Crystal record: HoCo4Pb6 (I-42m)

The starting structure is that of CeRu4Sn6 (I-42m), with Ce replaced by Ho, Ru replaced by Co, and Sn replaced by Pb.

Method
VASP relaxed the atoms and the lattice in PBE, with PBE PAW potentials (Co, Ho_3, Pb_d), a 520 eV cutoff, Gaussian smearing of 0.1 eV and 5×5×5 k-points along the computed cell's own vectors. The spins are collinear and spin–orbit coupling is left out, so no moment has an orbital part. An atom's moment is the part within a sphere round it, so the atoms' moments needn't add up to the cell's. In a test, such moments on V to Ni lay typically 0.2 to 0.4 μB from measured ordered moments. In a test, a search of spin orders like the one below ended with antiparallel spins for three in four known antiferromagnets, and with parallel ones for seven in eight ferromagnets.

Computing times, on virtual CPUs of a shared Intel Xeon server
Method | k-points | Work | Runs | Total CPU time
PBE (VASP) | 5×5×5 | 1 cell of 11 atoms, relaxed | 7 | 4.7 h
A total includes any relaxation, mostly from another method's geometry, and further runs for band edges, spin states, other properties or references, whose cells and meshes can differ.

The 4f electrons of Ho are frozen in the core, as in Ho³⁺, so no computed moment includes theirs. By Hund's rules the free ion has 10 μB, from spin and orbit together, and a crystal's field can lower that. The PBE formation energy is against the pure elements, each relaxed by the same method, and has no fitted corrections. In a test on known compounds, such values lay typically 0.05 eV per atom from measured enthalpies, and over 0.18 in one case of ten.

Structure
The crystal is tetragonal, I-42m (No. 121), with a = 6.900 Å, c = 9.838 Å. These and the sites are of the conventional cell, and the computed one has 11 atoms.

Element | Site | Position | Spin moment in PBE, without the 4f electrons of Ho (μB)
Co | 8i | 0.3295, 0.3295, 0.0676 | 0.53
Ho | 2a | 0, 0, 0 | 0.01
Pb | 4c | 0, 1/2, 0 | −0.02
Pb | 8i | 0.1733, 0.1733, 0.2860 | −0.01

Results
Net spin moment of the 11-atom cell, without the 4f electrons of Ho: PBE gives 2.00 μB
Formation energy: PBE gives 0.135 eV/atom
Volume: PBE gives 21.29 Å³ per atom

In PBE the state given has parallel spins, and no gap or one of under 0.1 eV. Its spins started with sizes of 2.5 μB on Co. The crystal was first relaxed from a start with parallel spins, and two other patterns of signs were then tried at that geometry. The first state is the one given. The nearest other had no atom with a moment of 0.1 μB or more, with a net moment of 0.00 μB for this cell, and lay 2 meV per atom of Co above it. So small a difference leaves the true order open. The relaxation kept the symmetry of the atoms and their starting spins. Any distortions of under 0.02 Å were then averaged out.

As the formation energy is positive, the crystal is unstable against its elements in this method.